Relaxed structures: Ga5As3Sb2

Biaxial strain was applied to Ga5As3Sb2 in the (11-20) plane. Positive strain is tensile. Indices refer to the conventional cell of the ordered crystal (R3m). On the cubic axes of the simpler crystal in which As and Sb aren't told apart, (11-20) is of the type {110}. The atoms and the rest of the lattice relaxed, so that the only stress is the imposed one.

Ga5As3Sb2 (R3m), relaxed in PBEsol (VASP):
{"group": "R3m", "cell": {"a": 4.141, "c": 50.546}, "sites": [["As", "3a", 0, 0, 0.3467], ["As", "3a", 0, 0, 0.5531], ["As", "3a", 0, 0, 0.9498], ["Ga", "3a", 0, 0, 0.205], ["Ga", "3a", 0, 0, 0.395], ["Ga", "3a", 0, 0, 0.6018], ["Ga", "3a", 0, 0, 0.7998], ["Ga", "3a", 0, 0, 0.9984], ["Sb", "3a", 0, 0, 0.1525], ["Sb", "3a", 0, 0, 0.7479]]}

Ga5As3Sb2 (R3m), relaxed in r2SCAN (VASP):
{"group": "R3m", "cell": {"a": 4.149, "c": 50.75}, "sites": [["As", "3a", 0, 0, 0.347], ["As", "3a", 0, 0, 0.5531], ["As", "3a", 0, 0, 0.9501], ["Ga", "3a", 0, 0, 0.2046], ["Ga", "3a", 0, 0, 0.3953], ["Ga", "3a", 0, 0, 0.6016], ["Ga", "3a", 0, 0, 0.7998], ["Ga", "3a", 0, 0, 0.9985], ["Sb", "3a", 0, 0, 0.1523], ["Sb", "3a", 0, 0, 0.7478]]}

Ga5As3Sb2 (R3m), +1.2% biaxial strain in the (11-20) plane, relaxed in PBEsol (VASP):
{"group": "Cm", "cell": {"a": 7.259, "b": 4.109, "c": 17.222, "beta": 98.08}, "sites": [["As", "2a", 0.053, 0.5, 0.6594], ["As", "2a", 0.3454, 0, 0.0406], ["As", "2a", 0.4493, 0.5, 0.85], ["Ga", "2a", 0.1024, 0.5, 0.8049], ["Ga", "2a", 0.206, 0, 0.6145], ["Ga", "2a", 0.3018, 0.5, 0.3991], ["Ga", "2a", 0.396, 0, 0.185], ["Ga", "2a", 0.4984, 0.5, 0.9952], ["Sb", "2a", 0.1518, 0, 0.4575], ["Sb", "2a", 0.2459, 0.5, 0.2438]]}

Ga5As3Sb2 (R3m), +1.2% biaxial strain in the (11-20) plane, relaxed in r2SCAN (VASP):
{"group": "Cm", "cell": {"a": 7.274, "b": 4.121, "c": 17.293, "beta": 98.06}, "sites": [["As", "2a", 0.0521, 0.5, 0.6595], ["As", "2a", 0.3457, 0, 0.0412], ["As", "2a", 0.4489, 0.5, 0.8504], ["Ga", "2a", 0.1014, 0.5, 0.8047], ["Ga", "2a", 0.2046, 0, 0.6136], ["Ga", "2a", 0.3034, 0.5, 0.3991], ["Ga", "2a", 0.396, 0, 0.1855], ["Ga", "2a", 0.4983, 0.5, 0.9952], ["Sb", "2a", 0.1534, 0, 0.457], ["Sb", "2a", 0.2462, 0.5, 0.2437]]}

Ga5As3Sb2 (R3m), +2.4% biaxial strain in the (11-20) plane, relaxed in PBEsol (VASP):
{"group": "Cm", "cell": {"a": 7.345, "b": 4.084, "c": 17.426, "beta": 98.08}, "sites": [["As", "2a", 0.0525, 0.5, 0.6596], ["As", "2a", 0.3448, 0, 0.0412], ["As", "2a", 0.4489, 0.5, 0.8505], ["Ga", "2a", 0.1025, 0.5, 0.8045], ["Ga", "2a", 0.2063, 0, 0.614], ["Ga", "2a", 0.3031, 0.5, 0.3988], ["Ga", "2a", 0.397, 0, 0.185], ["Ga", "2a", 0.4986, 0.5, 0.9952], ["Sb", "2a", 0.1514, 0, 0.4574], ["Sb", "2a", 0.245, 0.5, 0.2439]]}

Ga5As3Sb2 (R3m), +2.4% biaxial strain in the (11-20) plane, relaxed in r2SCAN (VASP):
{"group": "Cm", "cell": {"a": 7.36, "b": 4.098, "c": 17.498, "beta": 98.06}, "sites": [["As", "2a", 0.0521, 0.5, 0.6598], ["As", "2a", 0.3456, 0, 0.0414], ["As", "2a", 0.4484, 0.5, 0.8506], ["Ga", "2a", 0.1014, 0.5, 0.8045], ["Ga", "2a", 0.2053, 0, 0.6137], ["Ga", "2a", 0.3041, 0.5, 0.399], ["Ga", "2a", 0.3967, 0, 0.1852], ["Ga", "2a", 0.4987, 0.5, 0.9949], ["Sb", "2a", 0.1526, 0, 0.4571], ["Sb", "2a", 0.2452, 0.5, 0.2438]]}

Ga5As3Sb2 (R3m), +3.6% biaxial strain in the (11-20) plane, relaxed in PBEsol (VASP):
{"group": "Cm", "cell": {"a": 7.431, "b": 4.06, "c": 17.63, "beta": 98.08}, "sites": [["As", "2a", 0.0516, 0, 0.1492], ["As", "2a", 0.1556, 0.5, 0.9585], ["As", "2a", 0.4478, 0, 0.3401], ["Ga", "2a", 0.0012, 0, 0.005], ["Ga", "2a", 0.102, 0.5, 0.8153], ["Ga", "2a", 0.1959, 0, 0.6014], ["Ga", "2a", 0.2933, 0.5, 0.3861], ["Ga", "2a", 0.3975, 0, 0.1957], ["Sb", "2a", 0.2556, 0, 0.756], ["Sb", "2a", 0.3493, 0.5, 0.5426]]}

Ga5As3Sb2 (R3m), +3.6% biaxial strain in the (11-20) plane, relaxed in r2SCAN (VASP):
{"group": "Cm", "cell": {"a": 7.446, "b": 4.077, "c": 17.703, "beta": 98.06}, "sites": [["As", "2a", 0.051, 0, 0.149], ["As", "2a", 0.1544, 0.5, 0.9585], ["As", "2a", 0.4489, 0, 0.3396], ["Ga", "2a", 0.001, 0, 0.0054], ["Ga", "2a", 0.1015, 0.5, 0.8155], ["Ga", "2a", 0.1963, 0, 0.6015], ["Ga", "2a", 0.2955, 0.5, 0.3858], ["Ga", "2a", 0.3976, 0, 0.1955], ["Sb", "2a", 0.2547, 0, 0.7565], ["Sb", "2a", 0.3492, 0.5, 0.5427]]}

Ga5As3Sb2 (R3m), +3.6% biaxial strain in the (11-20) plane, other dimensions held, relaxed in PBEsol (VASP):
{"group": "Cm", "cell": {"a": 7.431, "b": 4.141, "c": 17.63, "beta": 98.08}, "sites": [["As", "2a", 0.0525, 0.5, 0.6598], ["As", "2a", 0.3455, 0, 0.0413], ["As", "2a", 0.4489, 0.5, 0.8505], ["Ga", "2a", 0.102, 0.5, 0.8048], ["Ga", "2a", 0.2057, 0, 0.6141], ["Ga", "2a", 0.3027, 0.5, 0.3989], ["Ga", "2a", 0.3972, 0, 0.185], ["Ga", "2a", 0.4986, 0.5, 0.9951], ["Sb", "2a", 0.1513, 0, 0.457], ["Sb", "2a", 0.2456, 0.5, 0.2436]]}

Ga5As3Sb2 (R3m), +3.6% biaxial strain in the (11-20) plane, other dimensions held, relaxed in r2SCAN (VASP):
{"group": "Cm", "cell": {"a": 7.446, "b": 4.15, "c": 17.703, "beta": 98.06}, "sites": [["As", "2a", 0.0506, 0, 0.1492], ["As", "2a", 0.1545, 0.5, 0.9585], ["As", "2a", 0.4471, 0, 0.3399], ["Ga", "2a", 0.0019, 0, 0.0051], ["Ga", "2a", 0.104, 0.5, 0.8149], ["Ga", "2a", 0.1964, 0, 0.6013], ["Ga", "2a", 0.2943, 0.5, 0.3857], ["Ga", "2a", 0.398, 0, 0.1955], ["Sb", "2a", 0.2554, 0, 0.7567], ["Sb", "2a", 0.3477, 0.5, 0.5432]]}
